Computed properties of SnSi3CGe3 (Pmm2)

The starting structure is that of SiGe (F-43m), with 1/4 of the Ge replaced by C and 1/4 of the Si replaced by Sn in one ordered arrangement.

Method
VASP relaxed the cell in PBEsol, with PBE PAW potentials (C, Si, Ge_d, Sn_d), a 520 eV cutoff, Gaussian smearing of 0.1 eV. That geometry also served for r2SCAN (VASP). A copy was also relaxed with the machine-learned potential PET-OMAD-S.

Computing times, on virtual CPUs of a shared server
Method | k-points | One run
PBEsol (VASP) | 9×5×7 | 2.3 min on 2 CPUs
r2SCAN (VASP) | 9×5×7 | 4.3 min on 2 CPUs
PET-OMAD-S | n/a | under 1 s on 1 CPU
One run is the wall time to compute the 8-atom cell from scratch, at fixed geometry with those k-points, plus any analysis of its bands, orbitals and charges, which differs between methods.

The formation energy's elemental references include diamond-cubic C.

Structure
data_SnSi3CGe3
_symmetry_space_group_name_H-M 'Pmm2'
_symmetry_Int_Tables_number 25
_cell_length_a 3.833
_cell_length_b 7.563
_cell_length_c 5.409
_cell_angle_alpha 90
_cell_angle_beta 90
_cell_angle_gamma 90
loop_
_atom_site_label
_atom_site_fract_x
_atom_site_fract_y
_atom_site_fract_z
C1 0.5 0.5 0.2953
Si1 0 0 0.9754
Si2 0.5 0.2833 0.4775
Ge1 0.5 0 0.2388
Ge2 0 0.2555 0.7335
Sn1 0 0.5 0.0685

Sn has 2 C at 2.28 and 2 Ge at 2.59 Å.

Properties
Band gap (eV): PBEsol gives 0.08, r2SCAN gives 0.30
Formation energy (eV/atom): PBEsol gives 0.185, PET-OMAD-S gives 0.178
Volume per atom (Å³): PBEsol gives 19.60, PET-OMAD-S gives 19.58
Bulk modulus (GPa): PET-OMAD-S gives 85
Harmonic-mean electron mass (m_e): r2SCAN gives 0.246
Harmonic-mean hole mass (m_e): r2SCAN gives 0.14

The PBEsol gap is so narrow that the bands may be crossed or inverted.

Stability
At 0 K, PET-OMAD-S finds no imaginary vibration in a supercell of 32 atoms. In PBEsol it is unstable against its elements.